Crystal record: Sr3VN3 (Cmcm)

This crystal was derived from Ca3NbN3 (Cmcm) by replacing Ca by Sr, then replacing Nb by V.

Structure relaxed by HSE06 in the program VASP. Also run on that structure: the hybrid DD-PBE0 (VASP). Relaxed separately: r2SCAN (VASP) and the machine-learned potential SevenNet-0+D3(BJ).

Computing times, on virtual CPUs of a shared Intel Xeon server
Method | k-points | One run
HSE06 (VASP) | 2×2×3 | 5.8 min on 16 CPUs
r2SCAN (VASP) | 4×4×5 | 5.6 min on 2 CPUs
DD-PBE0 (VASP) | 2×2×3 | 7.7 min on 12 CPUs
SevenNet-0+D3(BJ) | n/a | under 1 s on 1 CPU
One run is the wall time to compute the 14-atom cell from scratch, at fixed geometry with those k-points, plus any analysis of its bands, orbitals and charges, which differs between methods. One run of DD-PBE0 (VASP) leaves out the run for its permittivity. Semilocal runs correct the energies, forces and stresses of HSE06 (VASP) for a coarse k-mesh, and a single run's time leaves them out.

The DD-PBE0 k-mesh misses a band edge, which was reached by a step of 0.12 eV along the r2SCAN bands. DD-PBE0 is a dielectric-dependent global hybrid on PBE, whose share of exact exchange is 1/ε∞. By the cell's electronic permittivity in PBEsol, 1/ε∞ is 13.0%. The HSE06 k-mesh is coarse, which can put its gap about 0.05 eV off.

The crystal is orthorhombic, Cmcm (No. 63), with a = 8.880 Å, b = 10.853 Å, c = 5.406 Å. Its sites are N 4c (0, 0.1306, 1/4), 8g (0.183, 0.3704, 1/4); Sr 4c (0, 0.1092, 3/4), 8g (0.292, 0.1161, 1/4); V 4c (0, 0.2985, 1/4). Sr has 5 N at 2.60 to 2.92 Å; V has 3 N at 1.80 to 1.82 Å.

At 0 K, SevenNet-0+D3(BJ) finds no imaginary vibration in a supercell of 28 atoms.

Property | Method and value
Band gap (eV) | HSE06 gives 1.80, r2SCAN gives 1.05, DD-PBE0 gives 1.61
Formation energy (eV/atom) | HSE06 gives −0.999, r2SCAN gives −1.129, SevenNet-0+D3(BJ) gives −1.000
Volume per atom (Å³) | HSE06 gives 18.61, r2SCAN gives 18.76, SevenNet-0+D3(BJ) gives 18.29
Bulk modulus (GPa) | SevenNet-0+D3(BJ) gives 63
Harmonic-mean electron mass (m_e) | r2SCAN gives 0.973

In HSE06 the gap is indirect; the conduction edge is mainly Sr d and V d.